Relaxed structures: TiSi2

A uniaxial stress strained TiSi2 along [010]. Positive strain is tensile. The atoms and the rest of the lattice relaxed, so that the only stress is the imposed one.

TiSi2 (Fddd), +2.25% uniaxial strain along [010], relaxed in PBEsol (VASP):
{"group": "Fddd", "origin": 2, "cell": {"a": 4.753, "b": 8.367, "c": 8.492}, "sites": [["Si", "16f", 0.125, 0.2887, 0.125], ["Ti", "8b", 0.125, 0.125, 0.625]]}

TiSi2 (Fddd), +2.25% uniaxial strain along [010], other dimensions held, relaxed in PBEsol (VASP):
{"group": "Fddd", "origin": 2, "cell": {"a": 4.762, "b": 8.367, "c": 8.498}, "sites": [["Si", "16f", 0.125, 0.2887, 0.125], ["Ti", "8b", 0.125, 0.125, 0.625]]}
